Relaxed structures: FeSi

In FeSi, one Fe atom in 16 was replaced by Zn, Sn or Os. All runs used one cell of 32 atoms, in which the atoms and the lattice relaxed.

Zn substituting for Fe in FeSi (P213), 1 in 16, spin-polarized, relaxed in r2SCAN:
{"group": "R3", "cell": {"a": 12.559, "c": 7.725}, "sites": [["Fe", "9b", 0.0439, 0.703, 0.7034], ["Fe", "9b", 0.049, 0.2018, 0.6988], ["Fe", "9b", 0.1304, 0.0117, 0.3691], ["Fe", "9b", 0.1626, 0.4571, 0.7047], ["Fe", "9b", 0.1671, 0.8317, 0.2203], ["Si", "3a", 0, 0, 0.5976], ["Si", "9b", 0.0046, 0.4979, 0.5917], ["Si", "9b", 0.0182, 0.3833, 0.137], ["Si", "9b", 0.0227, 0.8784, 0.1452], ["Si", "9b", 0.0326, 0.8164, 0.4674], ["Si", "9b", 0.1882, 0.7249, 0.46], ["Zn", "3a", 0, 0, 0.91]]}

Zn substituting for Fe in FeSi (P213), 1 in 16, spin-polarized, relaxed in PBEsol (doubtful):
{"group": "R3", "cell": {"a": 12.467, "c": 7.704}, "sites": [["Fe", "9b", 0.0459, 0.7031, 0.7023], ["Fe", "9b", 0.0469, 0.2019, 0.6978], ["Fe", "9b", 0.1298, 0.0081, 0.371], ["Fe", "9b", 0.1619, 0.4581, 0.7059], ["Fe", "9b", 0.1657, 0.3345, 0.2185], ["Si", "3a", 0, 0, 0.5892], ["Si", "9b", 0.0028, 0.4994, 0.5881], ["Si", "9b", 0.0192, 0.3839, 0.137], ["Si", "9b", 0.0219, 0.8803, 0.1487], ["Si", "9b", 0.0295, 0.8108, 0.4703], ["Si", "9b", 0.1867, 0.724, 0.4623], ["Zn", "3a", 0, 0, 0.9048]]}

Zn substituting for Fe in FeSi (P213), 1 in 16, spin-polarized, relaxed in r2SCAN+rVV10:
{"group": "R3", "cell": {"a": 12.534, "c": 7.709}, "sites": [["Fe", "9b", 0.0441, 0.7029, 0.7031], ["Fe", "9b", 0.049, 0.2017, 0.6988], ["Fe", "9b", 0.1305, 0.0118, 0.3691], ["Fe", "9b", 0.1624, 0.457, 0.7046], ["Fe", "9b", 0.1672, 0.8318, 0.2206], ["Si", "3a", 0, 0, 0.5974], ["Si", "9b", 0.0046, 0.4981, 0.5918], ["Si", "9b", 0.0182, 0.3833, 0.1369], ["Si", "9b", 0.0226, 0.8784, 0.1452], ["Si", "9b", 0.0327, 0.8164, 0.4674], ["Si", "9b", 0.188, 0.7247, 0.4601], ["Zn", "3a", 0, 0, 0.9096]]}

Sn substituting for Fe in FeSi (P213), 1 in 16, spin-polarized, relaxed in r2SCAN:
{"group": "R3", "cell": {"a": 12.633, "c": 7.796}, "sites": [["Fe", "9b", 0.0449, 0.7004, 0.6983], ["Fe", "9b", 0.0472, 0.1994, 0.6976], ["Fe", "9b", 0.1347, 0.0088, 0.3695], ["Fe", "9b", 0.163, 0.3363, 0.2182], ["Fe", "9b", 0.163, 0.459, 0.7045], ["Si", "3a", 0, 0, 0.5735], ["Si", "9b", 0.0066, 0.5041, 0.5868], ["Si", "9b", 0.0132, 0.3784, 0.1406], ["Si", "9b", 0.0188, 0.869, 0.1579], ["Si", "9b", 0.0288, 0.8116, 0.4729], ["Si", "9b", 0.1788, 0.7316, 0.461], ["Sn", "3a", 0, 0, 0.905]]}

Sn substituting for Fe in FeSi (P213), 1 in 16, spin-polarized, relaxed in PBEsol (doubtful):
{"group": "R3", "cell": {"a": 12.567, "c": 7.776}, "sites": [["Fe", "9b", 0.0457, 0.2011, 0.6975], ["Fe", "9b", 0.0471, 0.7024, 0.7011], ["Fe", "9b", 0.1334, 0.0089, 0.3696], ["Fe", "9b", 0.1636, 0.4602, 0.7055], ["Fe", "9b", 0.1648, 0.3349, 0.2182], ["Si", "3a", 0, 0, 0.5715], ["Si", "9b", 0.0044, 0.5003, 0.5871], ["Si", "9b", 0.0194, 0.3819, 0.1354], ["Si", "9b", 0.0206, 0.8737, 0.16], ["Si", "9b", 0.0269, 0.8114, 0.4739], ["Si", "9b", 0.1796, 0.7325, 0.4613], ["Sn", "3a", 0, 0, 0.9001]]}

Os substituting for Fe in FeSi (P213), 1 in 16, relaxed in r2SCAN:
{"group": "R3", "cell": {"a": 12.531, "c": 7.671}, "sites": [["Fe", "9b", 0.0452, 0.2069, 0.703], ["Fe", "9b", 0.0453, 0.7039, 0.7046], ["Fe", "9b", 0.1294, 0.0074, 0.3702], ["Fe", "9b", 0.1572, 0.4529, 0.7068], ["Fe", "9b", 0.1663, 0.8328, 0.2196], ["Os", "3a", 0, 0, 0.8845], ["Si", "3a", 0, 0, 0.5808], ["Si", "9b", 0.0005, 0.5002, 0.5909], ["Si", "9b", 0.0222, 0.8835, 0.1399], ["Si", "9b", 0.0231, 0.3856, 0.1358], ["Si", "9b", 0.0301, 0.811, 0.4712], ["Si", "9b", 0.1865, 0.7245, 0.4695]]}

Os substituting for Fe in FeSi (P213), 1 in 16, relaxed in PBEsol:
{"group": "R3", "cell": {"a": 12.526, "c": 7.673}, "sites": [["Fe", "9b", 0.0454, 0.2065, 0.7032], ["Fe", "9b", 0.0454, 0.7037, 0.7045], ["Fe", "9b", 0.1298, 0.0076, 0.3701], ["Fe", "9b", 0.1576, 0.4532, 0.7066], ["Fe", "9b", 0.1666, 0.833, 0.2198], ["Os", "3a", 0, 0, 0.8846], ["Si", "3a", 0, 0, 0.5805], ["Si", "9b", 0.0006, 0.5003, 0.5908], ["Si", "9b", 0.0223, 0.8836, 0.1405], ["Si", "9b", 0.023, 0.3857, 0.136], ["Si", "9b", 0.0298, 0.811, 0.4713], ["Si", "9b", 0.1863, 0.7245, 0.469]]}

Os substituting for Fe in FeSi (P213), 1 in 16, relaxed in r2SCAN+rVV10:
{"group": "R3", "cell": {"a": 12.508, "c": 7.657}, "sites": [["Fe", "9b", 0.0453, 0.2067, 0.7029], ["Fe", "9b", 0.0454, 0.7038, 0.7046], ["Fe", "9b", 0.1295, 0.0076, 0.3701], ["Fe", "9b", 0.157, 0.4528, 0.7067], ["Fe", "9b", 0.1664, 0.8328, 0.2199], ["Os", "3a", 0, 0, 0.8847], ["Si", "3a", 0, 0, 0.5809], ["Si", "9b", 0.0005, 0.5002, 0.591], ["Si", "9b", 0.0222, 0.8835, 0.1399], ["Si", "9b", 0.023, 0.3856, 0.1358], ["Si", "9b", 0.0301, 0.8111, 0.4711], ["Si", "9b", 0.1864, 0.7244, 0.4694]]}
